Relaxed structures from a DFT study of Mg on Ge's site in GeO2 (P3121)

They can include metastable forms and reference structures, such as a clean host or a free molecule. Learned potentials proposed many of the starting structures, and made any amorphous part.

A periodic cell (Ge53MgO108), relaxed in r2SCAN:
162
Lattice="7.4813 -4.3193 -11.3487 0 8.6387 -11.3487 7.4813 4.3193 11.3487" pbc="T T T"
Mg 8.945 4.954 -20.057
O 5.865 4.776 -19.539
O 8.128 2.828 -17.946
Ge 6.546 2.467 -17.182
O 5.89 3.979 -16.54
O 6.389 1.396 -15.789
O 8.659 5.556 -15.744
Ge 7.284 -0.005 -15.22
Ge 4.791 4.241 -15.17
Ge 9.726 4.283 -15.169
O 8.725 2.895 -14.778
O 11.145 7.296 -14.654
O 5.997 7.342 -14.49
O 8.283 0.345 -13.81
O 5.594 4.694 -13.66
O 10.545 4.713 -13.672
Ge 8.868 1.921 -13.298
Ge 11.242 6.262 -13.229
Ge 6.089 6.282 -13.074
O 5.565 1.639 -12.736
O 2.89 5.931 -12.616
O 7.775 6.055 -12.629
O 8.025 2.747 -11.984
O 10.394 6.983 -11.866
O 5.198 6.967 -11.677
Ge 8.737 -1.755 -11.421
Ge 6.409 2.398 -11.376
Ge 13.754 6.71 -11.386
Ge 8.745 6.717 -11.319
O 8.129 -0.1 -11.109
Ge 3.581 6.511 -11.112
O 5.713 3.953 -10.887
O 10.752 3.955 -10.853
O 13.116 8.276 -10.918
O 8.144 8.289 -10.817
O 2.659 7.818 -10.176
O 8.26 -2.447 -9.919
O 11.156 1.31 -9.946
O 6.285 1.444 -9.902
O 8.671 5.648 -9.918
O 13.717 5.707 -9.932
O 3.556 5.358 -9.796
Ge 7.273 0.003 -9.554
Ge 9.747 4.335 -9.451
Ge 12.192 8.697 -9.479
Ge 4.784 4.152 -9.403
Ge 7.16 8.64 -9.394
O 1.53 7.295 -9.338
O 8.705 3.006 -8.965
O 6.023 -1.07 -8.889
O 3.795 2.79 -8.937
O 6.172 7.259 -8.923
O 11.157 7.389 -8.931
O 8.358 0.302 -8.176
O 0.887 4.741 -8.175
O 10.792 4.716 -8.079
O 5.815 4.598 -8.044
O 8.209 9.002 -8.02
Ge 1.663 6.256 -7.773
O 3.083 9.071 -7.768
Ge 6.316 -2.247 -7.62
Ge 8.909 1.876 -7.621
Ge 6.435 6.173 -7.557
Ge 11.394 6.286 -7.57
Ge 3.939 1.762 -7.516
O 8.019 -2.579 -7.161
O 13.093 6.093 -7.158
O 10.592 1.704 -7.13
O 3.229 5.997 -7.076
O 8.12 5.963 -7.089
O 5.601 1.518 -7.01
O 8.089 2.5 -6.18
O 13.061 2.619 -6.163
O 5.546 -1.76 -6.118
O 10.535 -1.536 -6.128
O 3.119 2.516 -6.145
O 5.677 6.86 -6.114
O 10.582 6.934 -6.143
Ge 3.862 -1.991 -5.65
Ge 8.88 -1.93 -5.711
Ge 1.432 2.312 -5.693
Ge 11.377 2.376 -5.701
Ge 8.907 6.664 -5.667
Ge 6.428 2.283 -5.648
Ge 3.997 6.692 -5.631
O 8.064 -0.471 -5.17
O 0.822 3.898 -5.247
O 5.784 3.86 -5.193
O 10.728 3.931 -5.193
O 8.243 8.22 -5.18
O 3.306 -0.416 -5.101
O 3.432 8.253 -5.073
O 1.181 1.253 -4.303
O 11.152 1.311 -4.309
O 3.722 5.556 -4.311
O 8.697 5.614 -4.263
O 11.162 9.839 -4.308
O 6.213 9.95 -4.253
O 6.195 1.313 -4.194
Ge 12.19 -0.012 -3.796
Ge 4.753 4.223 -3.804
Ge 9.724 4.267 -3.778
Ge 7.19 8.558 -3.806
Ge 7.143 -0.086 -3.711
Ge 2.227 -0.05 -3.748
O 13.625 3.07 -3.357
O 11.277 7.178 -3.374
O 3.681 2.918 -3.301
O 8.663 2.946 -3.299
O 6.139 7.237 -3.306
O 8.696 11.528 -3.343
O 8.237 0.289 -2.375
O 13.179 0.411 -2.396
O 5.728 4.611 -2.381
O 10.73 4.629 -2.369
O 8.168 8.919 -2.377
O 3.134 0.339 -2.282
Ge 13.812 1.995 -1.956
Ge 3.806 1.916 -1.851
Ge 8.821 1.881 -1.896
Ge 6.343 6.187 -1.893
Ge 11.383 6.2 -1.906
Ge 8.754 10.505 -1.911
O 0.533 1.795 -1.502
O 10.496 1.67 -1.395
O 3.049 6.021 -1.414
O 8.02 5.958 -1.405
O 5.413 10.268 -1.369
O 5.467 1.625 -1.344
O 10.521 6.945 -0.554
O 7.907 11.303 -0.597
O 2.986 2.618 -0.458
O 7.983 2.577 -0.506
O 12.991 2.669 -0.539
O 5.541 6.901 -0.492
Ge 6.318 2.354 0.023
Ge 11.327 2.422 -0.031
Ge 3.863 6.689 0.003
Ge 8.859 6.685 -0.033
O 8.218 8.265 0.425
O 5.707 3.933 0.493
O 10.673 3.981 0.462
O 6.119 1.321 1.446
O 11.166 1.406 1.41
O 8.689 5.679 1.412
Ge 4.713 4.294 1.915
Ge 9.689 4.309 1.893
Ge 7.258 8.661 1.85
O 8.644 2.968 2.362
O 6.211 7.374 2.411
O 3.717 2.965 2.453
O 10.681 4.566 3.336
O 5.778 4.706 3.264
Ge 8.868 1.933 3.779
Ge 6.399 6.263 3.773
Ge 3.891 1.908 3.88
O 8.079 6.008 4.232
O 5.595 1.719 4.311
O 10.548 1.681 4.258
O 8.096 2.635 5.206
Ge 6.423 2.388 5.708
O 5.783 3.949 6.202

A periodic cell (Ge53MgO108, charge +2), relaxed in r2SCAN:
162
Lattice="7.4813 -4.3193 -11.3487 0 8.6387 -11.3487 7.4813 4.3193 11.3487" pbc="T T T"
Mg 8.112 4.603 -19.773
O 6.016 4.901 -19.61
O 8.097 2.57 -17.454
Ge 6.425 2.402 -16.937
O 5.818 3.995 -16.447
O 8.656 5.677 -15.69
O 6.161 1.347 -15.555
O 3.67 5.645 -15.604
Ge 9.739 4.357 -15.203
Ge 7.21 0.027 -15.055
Ge 4.711 4.326 -15.111
O 8.634 3.097 -14.656
O 6.24 7.324 -14.733
O 11.169 7.327 -14.631
O 10.79 4.7 -13.827
O 8.185 0.472 -13.647
O 5.633 4.773 -13.631
Ge 11.415 6.249 -13.252
Ge 6.513 6.313 -13.335
Ge 8.798 2.071 -13.229
O 3.084 5.603 -12.852
O 5.47 1.752 -12.775
O 8.159 6.025 -12.814
O 7.909 2.865 -11.895
O 5.555 6.814 -11.914
O 10.61 6.948 -11.832
Ge 4.314 5.603 -11.631
Ge 8.884 -1.751 -11.368
Ge 11.353 2.491 -11.37
Ge 6.25 2.553 -11.436
Ge 8.927 6.745 -11.373
O 5.33 4.064 -10.912
O 10.716 4.059 -10.893
O 8.192 8.286 -10.944
O 8.151 -0.251 -10.842
O 13.382 8.216 -10.828
O 11.183 1.442 -9.961
O 6.152 1.609 -9.95
O 13.588 5.524 -9.957
O 3.637 5.666 -9.992
O 8.893 -2.907 -9.92
O 8.705 5.734 -9.943
Ge 7.157 0.245 -9.465
Ge 9.755 4.404 -9.453
Ge 7.198 8.624 -9.515
Ge 12.306 8.643 -9.506
Ge 4.527 4.352 -9.206
O 6.074 -1.066 -8.98
O 8.707 3.074 -8.967
O 6.19 7.269 -9.02
O 0.909 7.15 -8.892
O 11.265 7.391 -8.887
O 3.549 2.971 -8.83
O 2.875 9.265 -8.327
O 8.178 0.495 -8.061
O 10.78 4.735 -8.056
O 8.214 8.953 -8.104
O 5.785 4.669 -8.05
Ge 6.198 -2.089 -7.568
Ge 1.305 6.114 -7.589
Ge 6.382 6.281 -7.573
Ge 3.779 1.861 -7.455
Ge 8.865 2.041 -7.544
Ge 11.403 6.285 -7.515
O 7.899 -2.483 -7.101
O 5.492 1.711 -7.071
O 3.026 5.909 -7.139
O 8.038 6.001 -7.065
O 10.514 1.712 -7.048
O 13.075 6.106 -7.022
O 10.478 -1.674 -6.218
O 7.992 2.72 -6.166
O 5.479 6.97 -6.229
O 5.408 -1.568 -6.122
O 13.035 2.619 -6.125
O 10.534 6.978 -6.146
O 2.998 2.542 -6.038
Ge 8.823 -1.847 -5.685
Ge 11.359 2.394 -5.652
Ge 6.318 2.454 -5.691
Ge 3.808 6.674 -5.745
Ge 8.86 6.718 -5.672
Ge 3.735 -1.892 -5.616
Ge 1.313 2.333 -5.557
O 8.188 -0.278 -5.25
O 3.148 8.267 -5.333
O 5.643 4.005 -5.216
O 10.702 3.962 -5.196
O 8.195 8.281 -5.218
O 3.129 -0.336 -5.096
O 0.742 3.931 -5.089
O 6.136 1.395 -4.283
O 3.622 5.7 -4.283
O 8.665 5.669 -4.265
O 6.101 9.923 -4.312
O 11.168 1.339 -4.25
O 1.092 1.295 -4.135
Ge 12.218 0.004 -3.785
Ge 7.216 0.097 -3.819
Ge 9.674 4.307 -3.805
Ge 4.65 4.355 -3.796
Ge 7.158 8.602 -3.822
Ge 2.166 -0.012 -3.642
O 6.147 7.237 -3.367
O 3.622 3.005 -3.31
O 8.646 2.971 -3.305
O 11.138 7.322 -3.302
O 13.641 3.028 -3.215
O 8.744 11.509 -3.196
O 8.216 0.382 -2.401
O 13.266 0.36 -2.403
O 5.643 4.684 -2.373
O 10.681 4.654 -2.388
O 8.143 8.893 -2.387
O 3.187 0.401 -2.259
Ge 8.854 1.944 -1.882
Ge 13.846 1.926 -1.86
Ge 3.864 1.987 -1.894
Ge 6.334 6.241 -1.921
Ge 11.262 6.234 -1.915
Ge 8.884 10.386 -1.84
O 5.529 1.733 -1.4
O 10.519 1.68 -1.376
O 7.991 5.954 -1.396
O 2.966 6.11 -1.364
O 5.606 10.343 -1.414
O 0.548 1.721 -1.295
O 8.034 2.637 -0.483
O 3.067 2.753 -0.498
O 10.467 6.924 -0.498
O 5.536 7.005 -0.541
O 13.025 2.593 -0.448
O 8.139 11.104 -0.426
Ge 6.359 2.421 0.003
Ge 11.342 2.391 0.011
Ge 8.793 6.658 0.009
Ge 6.449 10.919 0.035
O 5.762 4.005 0.483
O 10.718 3.954 0.517
O 8.212 8.234 0.52
O 6.145 1.324 1.378
O 11.233 1.322 1.419
O 8.642 5.62 1.431
O 2.731 0.725 1.607
Ge 9.678 4.286 1.909
Ge 4.752 4.438 1.86
Ge 7.194 8.564 1.933
O 3.628 3.156 2.323
O 8.649 2.934 2.359
O 6.162 7.209 2.388
O 10.682 4.622 3.332
O 5.712 4.66 3.323
O 8.18 8.811 3.383
Ge 3.825 2.087 3.685
Ge 8.817 1.881 3.765
Ge 6.372 6.216 3.833
O 5.433 1.649 4.223
O 10.496 1.704 4.294
O 8.021 5.933 4.377
O 7.961 2.556 5.152
Ge 6.284 2.339 5.633
O 5.681 3.918 6.123

A periodic cell (Ge53MgO108, charge +4), relaxed in r2SCAN:
162
Lattice="7.4813 -4.3193 -11.3487 0 8.6387 -11.3487 7.4813 4.3193 11.3487" pbc="T T T"
O 7.961 2.482 -17.466
Ge 6.254 2.419 -16.97
O 5.717 3.999 -16.485
O 8.644 5.649 -15.643
O 3.664 5.713 -15.624
O 6.249 1.36 -15.518
Ge 9.703 4.334 -15.165
Ge 7.226 -0.001 -15.114
Ge 4.664 4.369 -15.097
O 8.73 2.905 -14.695
O 6.134 7.336 -14.654
O 11.151 7.24 -14.646
O 10.687 4.642 -13.736
O 5.675 4.723 -13.694
O 8.341 0.287 -13.624
Ge 8.898 2.062 -13.174
Ge 11.336 6.209 -13.215
Ge 6.323 6.293 -13.24
O 5.539 1.699 -12.753
O 2.99 5.934 -12.776
O 7.984 6.037 -12.738
Ge 8.746 -1.033 -12.23
O 7.97 2.704 -11.853
O 5.452 7.021 -11.863
O 10.502 6.941 -11.845
Ge 3.829 6.567 -11.383
Ge 8.833 6.725 -11.351
Ge 6.294 2.44 -11.343
Ge 11.365 2.419 -11.291
Ge 13.831 6.685 -11.309
O 5.697 4.018 -10.858
O 10.67 3.967 -10.864
O 3.115 8.228 -10.945
O 8.199 8.305 -10.87
O 13.199 8.267 -10.864
O 8.358 -0.156 -10.807
O 11.175 1.335 -9.903
O 6.137 1.362 -9.947
O 3.638 5.664 -9.899
O 8.631 5.683 -9.939
O 13.793 5.73 -9.809
O 2.102 8.081 -9.81
Ge 7.212 0.063 -9.455
Ge 12.193 8.635 -9.457
Ge 4.697 4.325 -9.433
Ge 9.664 4.345 -9.449
Ge 7.243 8.613 -9.429
O 6.281 -1.377 -9.076
O 2.205 9.194 -9.122
O 3.708 2.944 -8.993
O 8.65 2.987 -8.974
O 6.147 7.321 -8.976
O 11.165 7.294 -8.969
O 3.5 9.038 -8.293
O 8.234 0.379 -8.059
O 10.693 4.677 -8.055
O 13.224 9.002 -8.066
O 5.682 4.698 -8.022
O 8.214 9.015 -8.029
Ge 6.354 -2.374 -7.608
Ge 3.92 1.908 -7.585
Ge 8.871 1.949 -7.561
Ge 11.311 6.244 -7.557
Ge 6.359 6.255 -7.572
O 8.032 -2.602 -7.112
O 10.547 1.696 -7.073
O 8.026 6.023 -7.083
O 5.565 1.687 -7.018
O 12.964 5.959 -6.987
O 2.995 5.725 -6.773
Ge 1.304 5.356 -6.631
O 5.541 -1.646 -6.218
O 10.465 -1.609 -6.211
O 3.046 2.685 -6.234
O 5.506 7.01 -6.215
O 10.511 6.962 -6.158
O 8.069 2.627 -6.143
O 13.028 2.656 -6.123
Ge 3.876 -1.905 -5.704
Ge 8.789 -1.908 -5.687
Ge 1.444 2.277 -5.694
Ge 11.339 2.397 -5.658
Ge 8.84 6.712 -5.671
Ge 6.401 2.422 -5.644
Ge 3.908 6.704 -5.591
O 3.172 8.269 -5.258
O 3.217 -0.337 -5.208
O 8.192 -0.336 -5.19
O 0.878 4.027 -5.22
O 5.811 4.028 -5.191
O 10.743 3.977 -5.179
O 8.188 8.273 -5.189
O 11.17 1.323 -4.258
O 8.65 5.655 -4.267
O 1.281 1.414 -4.183
O 6.19 1.416 -4.191
O 6.165 9.946 -4.225
O 3.8 5.754 -4.102
Ge 12.164 -0.056 -3.803
Ge 2.243 -0.038 -3.774
Ge 7.193 0.017 -3.782
Ge 9.712 4.338 -3.793
Ge 4.864 4.398 -3.761
Ge 7.192 8.586 -3.771
O 3.781 3.032 -3.396
O 13.725 2.951 -3.376
O 8.696 2.968 -3.34
O 6.178 7.231 -3.283
O 11.157 7.305 -3.303
O 8.641 11.642 -3.272
O 13.201 0.308 -2.405
O 3.28 0.379 -2.395
O 8.181 0.364 -2.356
O 10.718 4.681 -2.381
O 8.182 8.961 -2.361
O 5.787 4.636 -2.28
Ge 8.926 1.904 -1.963
Ge 3.892 1.974 -2.023
Ge 13.73 1.892 -1.931
Ge 11.334 6.252 -1.89
Ge 8.79 10.535 -1.895
Ge 6.402 6.244 -1.833
O 10.565 1.662 -1.403
O 0.47 1.839 -1.427
O 3.004 5.922 -1.265
O 8.067 6.02 -1.34
O 5.504 10.248 -1.314
O 5.236 1.621 -0.916
O 2.927 2.715 -0.673
O 8.098 2.663 -0.573
O 12.978 2.698 -0.569
O 5.54 6.961 -0.465
O 10.559 6.962 -0.47
O 8.014 11.246 -0.485
Ge 11.332 2.406 0.01
Ge 6.511 2.476 0.046
Ge 8.897 6.721 0.052
O 5.837 4.017 0.538
O 10.7 3.971 0.494
O 8.251 8.287 0.546
Mg 4.087 1.303 0.94
O 6.159 1.325 1.397
O 11.177 1.353 1.414
O 8.683 5.675 1.461
Ge 9.712 4.322 1.914
Ge 4.793 4.389 1.916
Ge 7.224 8.604 1.937
O 3.882 2.869 2.266
O 8.648 2.988 2.373
O 6.15 7.279 2.397
O 10.726 4.664 3.326
O 5.705 4.67 3.38
O 8.282 8.737 3.365
Ge 8.867 1.943 3.788
Ge 6.335 6.257 3.829
Ge 3.915 1.996 3.862
O 5.556 1.664 4.33
O 10.543 1.704 4.252
O 7.995 5.936 4.342
O 8.058 2.634 5.202
Ge 6.41 2.359 5.734
O 5.718 3.92 6.16

A periodic cell (Ge53MgO108, charge +3, atomic moments summing to 0.8 μB), relaxed in r2SCAN:
162
Lattice="7.4813 -4.3193 -11.3487 0 8.6387 -11.3487 7.4813 4.3193 11.3487" pbc="T T T"
O 7.913 2.433 -17.481
Ge 6.213 2.386 -16.965
O 5.682 3.978 -16.515
O 8.572 5.628 -15.615
O 3.66 5.719 -15.633
O 6.22 1.333 -15.514
Ge 7.212 -0.028 -15.119
Ge 9.644 4.324 -15.135
Ge 4.663 4.378 -15.107
O 8.683 2.886 -14.676
O 11.174 7.209 -14.632
O 6.116 7.355 -14.612
O 10.648 4.614 -13.717
O 5.722 4.7 -13.741
O 8.323 0.268 -13.645
Ge 8.894 2.024 -13.172
Ge 11.363 6.155 -13.222
Ge 6.34 6.269 -13.231
O 5.531 1.687 -12.776
O 3.045 6.018 -12.828
O 8.028 6.011 -12.789
Ge 8.808 -1.065 -12.257
O 7.979 2.643 -11.833
O 5.532 6.9 -11.798
O 10.556 6.862 -11.825
Ge 8.874 6.641 -11.379
Ge 3.806 6.728 -11.401
Ge 6.292 2.39 -11.348
O 5.715 3.969 -10.875
O 8.312 8.237 -10.869
O 3.24 8.297 -10.903
O 8.358 -0.214 -10.829
O 10.703 3.837 -10.821
O 13.231 8.2 -10.841
O 6.12 1.285 -9.978
O 3.585 5.648 -10.006
O 8.634 5.595 -9.978
O 11.122 1.152 -9.892
O 13.753 5.655 -9.814
Mg 4.324 9.258 -9.707
Ge 7.212 0.003 -9.483
Ge 4.646 4.346 -9.52
Ge 9.658 4.262 -9.456
O 1.482 7.729 -9.481
Ge 7.342 8.594 -9.466
Ge 12.207 8.593 -9.453
O 6.275 -1.43 -9.09
O 3.685 2.949 -9.041
O 8.63 2.918 -8.98
O 11.163 7.265 -8.966
O 6.097 7.442 -8.961
O 1.516 8.336 -8.455
O 8.195 0.325 -8.059
O 10.652 4.64 -8.051
O 5.625 4.741 -8.101
O 13.231 8.979 -8.058
O 3.503 8.872 -7.966
O 8.252 9.005 -8.032
Ge 6.337 -2.384 -7.595
Ge 3.894 1.927 -7.632
Ge 8.839 1.89 -7.559
Ge 11.273 6.207 -7.559
Ge 6.275 6.287 -7.603
O 8.011 -2.591 -7.076
O 10.509 1.642 -7.059
O 5.53 1.691 -7.054
O 7.95 6.05 -7.133
O 12.914 5.911 -6.969
O 2.938 5.741 -6.802
Ge 1.264 5.306 -6.644
O 2.985 2.693 -6.294
O 5.525 -1.626 -6.221
O 8.039 2.608 -6.161
O 10.451 6.938 -6.182
O 5.453 6.997 -6.211
O 10.447 -1.618 -6.099
O 12.997 2.577 -6.142
Ge 3.862 -1.882 -5.699
Ge 1.398 2.235 -5.743
Ge 11.311 2.349 -5.653
Ge 6.365 2.415 -5.673
Ge 8.776 6.694 -5.706
Ge 8.756 -1.904 -5.638
Ge 3.842 6.713 -5.607
O 0.824 3.994 -5.258
O 3.176 -0.326 -5.211
O 8.152 -0.332 -5.163
O 10.723 3.936 -5.186
O 5.765 4.023 -5.247
O 8.13 8.25 -5.204
O 3.131 8.274 -5.215
O 8.609 5.619 -4.314
O 11.147 1.291 -4.242
O 1.224 1.401 -4.221
O 6.158 1.413 -4.225
O 6.188 9.965 -4.17
O 3.745 5.726 -4.14
Ge 12.166 -0.065 -3.775
Ge 2.207 -0.025 -3.767
Ge 9.686 4.326 -3.807
Ge 4.804 4.355 -3.809
Ge 7.162 0.044 -3.748
Ge 7.198 8.583 -3.744
O 3.755 2.976 -3.459
O 13.708 2.928 -3.377
O 8.676 2.974 -3.31
O 11.147 7.317 -3.317
O 8.597 11.659 -3.263
O 6.152 7.258 -3.245
O 13.182 0.304 -2.361
O 3.234 0.39 -2.399
O 8.21 0.365 -2.363
O 10.711 4.69 -2.415
O 8.265 8.945 -2.391
O 5.76 4.614 -2.35
Ge 3.919 1.958 -2.033
Ge 8.912 1.914 -1.926
Ge 13.753 1.885 -1.92
Ge 11.33 6.256 -1.914
Ge 8.834 10.534 -1.905
Ge 6.374 6.196 -1.85
O 10.569 1.666 -1.405
O 0.501 1.819 -1.447
O 8.052 5.973 -1.387
O 5.495 1.627 -1.338
O 3.004 5.884 -1.284
O 5.529 10.177 -1.33
O 3.019 2.863 -0.773
O 12.998 2.682 -0.553
O 8.096 2.612 -0.506
O 10.535 6.94 -0.493
O 8.018 11.169 -0.478
O 5.534 6.838 -0.432
Ge 6.432 2.402 -0.061
Ge 11.348 2.379 0.013
Ge 8.871 6.679 0.011
Ge 6.356 10.932 0.037
Ge 3.884 6.588 0.105
O 5.746 3.9 0.523
O 10.712 3.94 0.5
O 8.185 8.223 0.511
O 6.204 1.225 1.294
O 11.196 1.309 1.404
O 8.666 5.636 1.423
Ge 4.711 4.162 1.933
Ge 9.699 4.298 1.899
Ge 7.185 8.524 1.922
O 3.879 2.635 2.361
O 8.645 2.971 2.387
O 6.102 7.214 2.393
O 10.708 4.672 3.306
O 8.266 8.715 3.325
O 5.658 4.569 3.358
Ge 8.873 1.942 3.805
Ge 6.272 6.155 3.799
Ge 3.853 1.838 4.025
O 10.553 1.71 4.252
O 7.951 5.885 4.297
O 5.567 1.7 4.395
O 8.084 2.619 5.233
Ge 6.431 2.371 5.779
O 5.762 3.941 6.214

A periodic cell (Ge23MgO48, charge +4), relaxed in HSE06:
72
Lattice="-4.9875 -8.6387 0 -9.9751 0 0 0 0 -11.3487" pbc="T T T"
Ge -8.564 -6.189 -11.3
Ge -6.244 -2.073 -11.337
Ge -1.138 -1.924 -11.261
O -6.932 -0.443 -10.878
O -9.166 -4.654 -10.783
O -4.18 -4.55 -10.786
O -1.823 -0.393 -10.813
Mg -10.954 -7.348 -10.42
O -8.856 -7.353 -9.98
O -6.378 -3.046 -9.927
O -11.118 -2.911 -9.812
O -7.898 -0.582 -9.755
Ge -5.299 -4.329 -9.452
Ge -10.159 -4.276 -9.405
Ge -2.798 -0.032 -9.418
O -12.802 -8.109 -9.109
O -11.113 -5.763 -9.092
O -6.22 -5.747 -9.069
O -3.859 -1.32 -8.961
O -11.547 -8.226 -8.301
O -4.356 -3.937 -8.057
O -6.82 -8.238 -8.049
O -9.189 -4.196 -7.976
Ge -6.134 -6.707 -7.611
Ge -3.723 -2.391 -7.585
Ge -11.131 -6.648 -7.53
O -2.082 -2.647 -7.076
O -9.543 -7.006 -6.966
O -4.513 -6.909 -7.044
Ge -8.695 -3.313 -6.594
O -7.019 -2.987 -6.638
O -7.021 -5.99 -6.272
O -12.038 -5.932 -6.277
O -4.537 -1.694 -6.213
O -9.572 -1.913 -6.127
Ge -8.586 -6.371 -5.674
Ge -3.677 -6.251 -5.677
Ge -1.292 -1.964 -5.701
Ge -6.087 -1.994 -5.527
O -9.152 -4.63 -5.281
O -6.805 -0.453 -5.195
O -1.843 -0.405 -5.193
O -4.193 -4.7 -5.061
O -13.732 -7.3 -4.293
O -11.385 -3.046 -4.316
O -8.737 -7.286 -4.212
O -6.058 -2.892 -4.013
Ge -10.254 -4.236 -3.828
Ge -2.793 -0.06 -3.788
Ge -7.772 -0.019 -3.814
Ge -5.239 -4.374 -3.733
O -11.068 -5.722 -3.487
O -6.33 -5.643 -3.329
O -8.781 -1.33 -3.286
O -3.768 -1.405 -3.25
O -11.737 -8.228 -2.453
O -6.815 -8.31 -2.388
O -9.277 -3.92 -2.45
O -4.184 -4.046 -2.187
Ge -6.211 -6.753 -1.984
Ge -11.138 -6.667 -2.044
Ge -8.678 -2.369 -1.898
Ge -3.651 -2.29 -1.774
O -4.563 -6.78 -1.438
O -7.065 -2.713 -1.353
O -2.091 -2.701 -1.171
O -9.823 -6.997 -0.924
Ge -3.777 -5.353 -0.881
O -12.095 -5.882 -0.761
O -7.03 -6 -0.641
O -9.52 -1.702 -0.535
O -4.644 -1.642 -0.514

A periodic cell (Ge23MgO48, charge +3, net moment 1 μB), relaxed in HSE06:
72
Lattice="-4.9875 -8.6387 0 -9.9751 0 0 0 0 -11.3487" pbc="T T T"
Ge -11.072 -2.089 -11.277
O -6.735 -0.297 -10.943
O -9.242 -4.769 -10.825
O -4.076 -4.597 -10.789
O -1.672 -0.523 -10.779
O -8.76 -7.426 -10.089
O -6.37 -2.995 -10.096
O -11.211 -3.117 -9.866
Mg -10.637 -8.057 -9.718
Ge -5.297 -4.237 -9.584
Ge -2.652 -0.016 -9.459
Ge -10.223 -4.469 -9.425
O -8.604 -0.735 -9.405
O -6.208 -5.646 -9.111
O -11.082 -5.964 -9.006
O -3.911 -1.099 -8.912
O -8.505 -0.145 -8.412
O -4.398 -3.808 -8.153
O -6.705 -8.155 -8.094
O -9.183 -4.179 -8.063
O -11.573 -8.342 -7.974
Ge -6.103 -6.581 -7.657
Ge -3.799 -2.288 -7.61
Ge -11.207 -6.727 -7.384
O -4.484 -6.755 -7.073
O -2.147 -2.533 -7.129
O -9.546 -6.978 -6.916
Ge -8.718 -3.334 -6.655
O -7.054 -2.938 -6.678
O -7.006 -5.926 -6.303
O -12.053 -5.842 -6.194
O -9.606 -1.934 -6.195
O -4.606 -1.625 -6.222
Ge -8.553 -6.342 -5.67
Ge -1.314 -1.96 -5.729
Ge -3.709 -6.159 -5.642
Ge -6.16 -1.932 -5.548
O -9.134 -4.609 -5.313
O -6.91 -0.416 -5.186
O -1.8 -0.389 -5.197
O -4.271 -4.623 -5.058
O -11.402 -3.083 -4.383
O -13.826 -7.259 -4.309
O -8.647 -7.252 -4.212
O -6.113 -2.828 -4.038
Ge -10.257 -4.252 -3.853
Ge -12.844 -8.603 -3.793
Ge -2.722 -0.023 -3.772
Ge -5.288 -4.294 -3.704
O -11.003 -5.773 -3.574
O -6.358 -5.57 -3.267
O -3.715 -1.367 -3.276
O -8.884 -1.255 -3.253
O -11.796 -8.184 -2.47
O -9.236 -3.892 -2.521
O -6.709 -8.283 -2.4
O -4.178 -4.003 -2.228
Ge -11.078 -6.673 -2.07
Ge -6.17 -6.71 -1.947
Ge -8.635 -2.356 -1.921
Ge -3.608 -2.274 -1.808
O -4.496 -6.733 -1.475
O -6.989 -2.596 -1.46
O -9.538 -6.982 -1.341
O -2.013 -2.695 -1.291
O -11.969 -5.661 -0.946
Ge -3.678 -5.321 -0.928
O -6.97 -6.066 -0.548
O -9.454 -1.867 -0.471
O -4.523 -1.708 -0.491
Ge -8.607 -6.251 -0.074
Ge -6.245 -1.843 -0.07

A periodic cell (Ge23MgO48, charge +2), relaxed in HSE06:
72
Lattice="-4.9875 -8.6387 0 -9.9751 0 0 0 0 -11.3487" pbc="T T T"
Ge -8.649 -6.273 -11.345
O -4.616 -4.553 -10.899
O -1.568 -0.425 -10.931
O -9.172 -4.719 -10.809
O -8.653 -7.368 -9.979
O -13.578 -7.052 -9.96
O -11.174 -2.995 -10.018
O -6.186 -2.832 -9.98
O -12.29 -7.701 -9.864
Ge -2.6 -0.032 -9.588
Ge -10.109 -4.23 -9.421
Ge -5.33 -4.136 -9.202
O -11.267 -5.44 -8.948
O -3.567 -1.291 -8.919
O -6.32 -5.474 -8.812
O -8.928 -1.485 -8.844
Mg -14.269 -8.352 -8.511
O -12.13 -7.927 -8.481
O -6.401 -8.131 -8.353
O -4.09 -3.878 -8.062
O -9.092 -4.081 -8.017
Ge -11.178 -6.573 -7.674
Ge -6.265 -6.598 -7.488
Ge -8.536 -2.485 -7.543
Ge -3.449 -2.327 -7.528
O -9.605 -7.049 -7.111
O -6.84 -2.658 -7.083
O -4.591 -6.93 -7.019
O -1.825 -2.617 -7.023
O -12.02 -6.151 -6.226
O -4.379 -1.688 -6.211
O -7.155 -6.13 -6.129
O -9.303 -1.829 -6.081
Ge -8.835 -6.362 -5.692
Ge -6.02 -1.971 -5.697
Ge -13.619 -6.355 -5.61
Ge -10.967 -1.971 -5.626
O -1.658 -0.396 -5.251
O -9.399 -4.806 -5.217
O -6.661 -0.433 -5.173
O -4.23 -4.804 -5.136
O -13.76 -7.495 -4.32
O -8.847 -7.442 -4.335
O -6.152 -3.006 -4.304
O -11.222 -2.98 -4.229
Ge -2.701 -0.02 -3.903
Ge -10.247 -4.342 -3.767
Ge -5.192 -4.331 -3.757
Ge -7.66 -0.094 -3.777
O -3.63 -1.404 -3.402
O -11.3 -5.645 -3.301
O -6.23 -5.633 -3.286
O -8.559 -1.482 -3.261
O -6.767 -8.246 -2.479
O -9.176 -4.049 -2.43
O -4.189 -3.927 -2.356
O -11.812 -8.208 -2.334
Ge -3.356 -2.397 -2.027
Ge -11.18 -6.655 -1.893
Ge -6.187 -6.717 -1.931
Ge -8.459 -2.556 -1.901
O -6.809 -3.014 -1.485
O -1.751 -2.634 -1.449
O -9.585 -6.95 -1.29
O -4.556 -6.9 -1.323
O -7.021 -6.056 -0.561
O -12.059 -5.81 -0.607
O -4.318 -1.858 -0.637
O -9.231 -1.823 -0.529
Ge -5.62 -2.917 -0.272
Ge -3.712 -6.012 -0.126
Ge -10.89 -1.982 -0.049
